Relaxed structures: Hf2NbWC4

In Hf2NbWC4, every Nb atom was replaced by Ti, V or Ta. Each began in the structure of Hf2NbWC4, and the atoms and the lattice relaxed within its symmetry.

Hf2NbWC4 (C2/m), relaxed in LDA (SIESTA):
{"group": "C2/m", "cell": {"a": 10.518, "b": 3.148, "c": 5.45, "beta": 99.93}, "sites": [["C", "4i", 0.1194, 0.5, 0.3777], ["C", "4i", 0.1209, 0, 0.8693], ["Hf", "4i", 0.2485, 0, 0.2495], ["Nb", "2b", 0, 0.5, 0], ["W", "2c", 0, 0, 0.5]]}

Hf2TiWC4 (C2/m), relaxed in r2SCAN (VASP):
{"group": "C2/m", "cell": {"a": 10.523, "b": 3.168, "c": 5.484, "beta": 100.15}, "sites": [["C", "4i", 0.1183, 0, 0.8704], ["C", "4i", 0.1185, 0.5, 0.3744], ["Hf", "4i", 0.247, 0, 0.2482], ["Ti", "2b", 0, 0.5, 0], ["W", "2c", 0, 0, 0.5]]}

Hf2TiWC4 (C2/m), relaxed in PBEsol (Quantum ESPRESSO):
{"group": "C2/m", "cell": {"a": 10.465, "b": 3.148, "c": 5.452, "beta": 100.14}, "sites": [["C", "4i", 0.1177, 0, 0.8706], ["C", "4i", 0.118, 0.5, 0.3739], ["Hf", "4i", 0.2473, 0, 0.2482], ["Ti", "2b", 0, 0.5, 0], ["W", "2c", 0, 0, 0.5]]}

Hf2TiWC4 (C2/m), relaxed in LDA (SIESTA):
{"group": "C2/m", "cell": {"a": 10.398, "b": 3.128, "c": 5.418, "beta": 100.14}, "sites": [["C", "4i", 0.1177, 0, 0.8709], ["C", "4i", 0.1182, 0.5, 0.3737], ["Hf", "4i", 0.2474, 0, 0.2483], ["Ti", "2b", 0, 0.5, 0], ["W", "2c", 0, 0, 0.5]]}

Hf2VWC4 (C2/m), relaxed in PBEsol (Quantum ESPRESSO):
{"group": "C2/m", "cell": {"a": 10.394, "b": 3.12, "c": 5.397, "beta": 99.97}, "sites": [["C", "4i", 0.1152, 0, 0.8746], ["C", "4i", 0.1171, 0.5, 0.369], ["Hf", "4i", 0.2489, 0, 0.2477], ["V", "2b", 0, 0.5, 0], ["W", "2c", 0, 0, 0.5]]}

Hf2VWC4 (C2/m), relaxed in LDA (SIESTA):
{"group": "C2/m", "cell": {"a": 10.332, "b": 3.101, "c": 5.364, "beta": 99.96}, "sites": [["C", "4i", 0.1154, 0, 0.8748], ["C", "4i", 0.1172, 0.5, 0.369], ["Hf", "4i", 0.2491, 0, 0.2478], ["V", "2b", 0, 0.5, 0], ["W", "2c", 0, 0, 0.5]]}

Hf2TaWC4 (C2/m), relaxed in LDA (SIESTA):
{"group": "C2/m", "cell": {"a": 10.499, "b": 3.146, "c": 5.445, "beta": 99.91}, "sites": [["C", "4i", 0.1192, 0.5, 0.3754], ["C", "4i", 0.1198, 0, 0.8715], ["Hf", "4i", 0.2492, 0, 0.2502], ["Ta", "2b", 0, 0.5, 0], ["W", "2c", 0, 0, 0.5]]}

Hf2VWC4 (C2/m), held on the lattice of Hf2NbWC4, relaxed in r2SCAN (VASP):
{"group": "C2/m", "cell": {"a": 10.637, "b": 3.185, "c": 5.513, "beta": 99.92}, "sites": [["C", "4i", 0.1166, 0, 0.8729], ["C", "4i", 0.1176, 0.5, 0.3712], ["Hf", "4i", 0.2476, 0, 0.2471], ["V", "2b", 0, 0.5, 0], ["W", "2c", 0, 0, 0.5]]}

Hf2VWC4 (C2/m), held on the lattice of Hf2NbWC4, relaxed in PBEsol (Quantum ESPRESSO):
{"group": "C2/m", "cell": {"a": 10.584, "b": 3.167, "c": 5.482, "beta": 99.92}, "sites": [["C", "4i", 0.1156, 0, 0.8735], ["C", "4i", 0.1169, 0.5, 0.3702], ["Hf", "4i", 0.2482, 0, 0.2474], ["V", "2b", 0, 0.5, 0], ["W", "2c", 0, 0, 0.5]]}

Hf2VWC4 (C2/m), held on the lattice of Hf2NbWC4, relaxed in LDA (SIESTA):
{"group": "C2/m", "cell": {"a": 10.519, "b": 3.148, "c": 5.451, "beta": 99.92}, "sites": [["C", "4i", 0.1158, 0, 0.8736], ["C", "4i", 0.1171, 0.5, 0.3702], ["Hf", "4i", 0.2484, 0, 0.2475], ["V", "2b", 0, 0.5, 0], ["W", "2c", 0, 0, 0.5]]}
